Relaxed structures: TiCuAl

One point defect at a time was put into TiCuAl: Ti vacancy; Cu-on-Ti antisite. The perfect cell has 27 atoms. Its lattice was held, and the atoms relaxed.

A neutral Ti vacancy in TiCuAl (P3m1), 27-atom cell, spin-polarized, relaxed in PBE (VASP):
{"group": "R3m", "cell": {"a": 8.325, "c": 20.229}, "sites": [["Al", "9b", 0.1098, 0.5549, 0.552], ["Al", "9b", 0.1105, 0.5553, 0.2188], ["Al", "9b", 0.1109, 0.2218, 0.2173], ["Cu", "9b", 0.2166, 0.1083, 0.1116], ["Cu", "9b", 0.2208, 0.1104, 0.7808], ["Cu", "9b", 0.2211, 0.4422, 0.1142], ["Ti", "3a", 0, 0, 0.3359], ["Ti", "3a", 0, 0, 0.6696], ["Ti", "18c", 0.0016, 0.3367, 0.0014]]}

A neutral Cu-on-Ti antisite in TiCuAl (P3m1), 27-atom cell, spin-polarized, relaxed in PBE (VASP):
{"group": "R3m", "cell": {"a": 8.325, "c": 20.229}, "sites": [["Al", "9b", 0.1093, 0.5547, 0.8843], ["Al", "9b", 0.1104, 0.5552, 0.553], ["Al", "9b", 0.1108, 0.2216, 0.5526], ["Cu", "3a", 0, 0, 0.9947], ["Cu", "9b", 0.2122, 0.1061, 0.1102], ["Cu", "9b", 0.2192, 0.1096, 0.7816], ["Cu", "9b", 0.2207, 0.1104, 0.4478], ["Ti", "3a", 0, 0, 0.3352], ["Ti", "3a", 0, 0, 0.6701], ["Ti", "18c", 0.0014, 0.3378, 0.0019]]}
